Relaxed structures: HfZr2CN2

In HfZr2CN2, one Zr atom in 8 (next to 6 N) was replaced by V, Sn or Pb. All runs used one cell of 24 atoms, in which the atoms and the lattice relaxed.

V substituting for Zr (next to 6 N) in HfZr2CN2 (P3m1), 1 in 8, spin-polarized, relaxed in PBEsol (VASP):
{"group": "P3m1", "cell": {"a": 6.436, "c": 7.864}, "sites": [["C", "1a", 0, 0, 0.3292], ["C", "3d", 0.0001, 0.5, 0.3291], ["Hf", "1c", "2/3", "1/3", 0.1699], ["Hf", "3d", 0.1651, 0.3301, 0.1645], ["N", "1b", "1/3", "2/3", 0.9989], ["N", "1c", "2/3", "1/3", 0.6725], ["N", "3d", 0.165, 0.3301, 0.6743], ["N", "3d", 0.3301, 0.165, 0.9973], ["V", "1a", 0, 0, 0.8312], ["Zr", "1b", "1/3", "2/3", 0.4964], ["Zr", "3d", 0.3303, 0.1651, 0.5021], ["Zr", "3d", 0.5, 0, 0.8334]]}

Sn substituting for Zr (next to 6 N) in HfZr2CN2 (P3m1), 1 in 8, relaxed in PBEsol (VASP):
{"group": "P3m1", "cell": {"a": 6.523, "c": 7.952}, "sites": [["C", "1a", 0, 0, 0.3287], ["C", "3d", 0.0005, 0.5003, 0.3289], ["Hf", "1c", "2/3", "1/3", 0.1744], ["Hf", "3d", 0.167, 0.334, 0.169], ["N", "1b", "1/3", "2/3", 0.9989], ["N", "1c", "2/3", "1/3", 0.6726], ["N", "3d", 0.1718, 0.3437, 0.6691], ["N", "3d", 0.3449, 0.1724, 0.0029], ["Sn", "1a", 0, 0, 0.8332], ["Zr", "1b", "1/3", "2/3", 0.4911], ["Zr", "3d", 0.3345, 0.1672, 0.4973], ["Zr", "3d", 0.5002, 0.0004, 0.8331]]}

Pb substituting for Zr (next to 6 N) in HfZr2CN2 (P3m1), 1 in 8, relaxed in PBEsol (VASP):
{"group": "P3m1", "cell": {"a": 6.552, "c": 7.992}, "sites": [["C", "1a", 0, 0, 0.3285], ["C", "3d", 0.0005, 0.5002, 0.3294], ["Hf", "1c", "2/3", "1/3", 0.1749], ["Hf", "3d", 0.167, 0.334, 0.1694], ["N", "1b", "1/3", "2/3", 0.999], ["N", "1c", "2/3", "1/3", 0.6726], ["N", "3d", 0.1791, 0.3582, 0.6628], ["N", "3d", 0.3566, 0.1783, 0.0089], ["Pb", "1a", 0, 0, 0.8329], ["Zr", "1b", "1/3", "2/3", 0.4905], ["Zr", "3d", 0, 0.5, 0.8329], ["Zr", "3d", 0.3345, 0.1673, 0.4971]]}
